Computed properties of ZrTaSnTe6 (Cm)

This crystal was derived from HfTaSnS6 (Cm; itself made from SnS2 by substitution) by replacing Hf by Zr, then replacing S by Te.

Method
The geometry is from r2SCAN+rVV10 (our DFT code, 500 eV cutoff) under symmetry constraints. Values from rVV10 (our DFT code) and optPBE-vdW (VASP) follow a separate relaxation.

Computing times, on virtual CPUs of a shared AMD EPYC server
Method | k-points | One run
r2SCAN+rVV10 (our DFT code) | 8×5×8 | 3 min on 2 CPUs
rVV10 (our DFT code) | 8×5×8 | 1.7 min on 2 CPUs
optPBE-vdW (VASP) | 8×5×8 | not given
r2SCAN (our DFT code) | 8×5×8 | 2.5 min on 4 CPUs
HSE06 (our DFT code) | 8×5×8 | 1.7 min on 16 CPUs
HSEsol (our DFT code) | 8×5×8 | 2.7 min on 16 CPUs
One run is the wall time to compute the 9-atom cell from scratch, at fixed geometry with those k-points, plus any analysis of its bands, orbitals and charges, which differs between methods.

optPBE-vdW is a nonlocal van der Waals functional whose exchange was fitted to molecular dimers. The density of states is a broadened average over interpolated bands, and can be 20% or more from the value at the Fermi level itself.

Properties
Property | Method and value
Formation energy (eV/atom) | r2SCAN+rVV10 gives −0.527, rVV10 gives −0.393, optPBE-vdW gives −0.442
Volume per atom (Å³) | r2SCAN+rVV10 gives 30.57, rVV10 gives 31.68, optPBE-vdW gives 32.04
Bulk modulus (GPa) | r2SCAN+rVV10 gives 29, rVV10 gives 29
Density of states at E_F (states/eV per atom) | r2SCAN+rVV10 gives 0.26, rVV10 gives 0.36, optPBE-vdW gives 0.35
Shear modulus (GPa) | r2SCAN+rVV10 gives 19, rVV10 gives 16
Highest phonon at Γ (cm⁻¹) | rVV10 gives 193

It has no band gap in r2SCAN+rVV10, and the states at the Fermi level are mainly Te p and Ta d. It has none in HSE06 or HSEsol either.

Stability
At 0 K, rVV10 finds no imaginary vibration at the zone centre.

Structure
The crystal is monoclinic (Cm). Its primitive cell in POSCAR format:
ZrTaSnTe6
1.0
0 3.8734 0
-0.1002 0 6.6304
10.7165 -1.9367 -0.169
Te Sn Zr Ta
6 1 1 1
Direct
0.5469 0.7567 0.0937
0.4477 0.2703 0.8953
0.8919 0.728 0.7838
0.7847 0.2646 0.5695
0.2288 0.7302 0.4577
0.0996 0.2521 0.1991
0.6698 0.9957 0.3397
0.338 0.9975 0.6759
0.9926 0.005 0.9853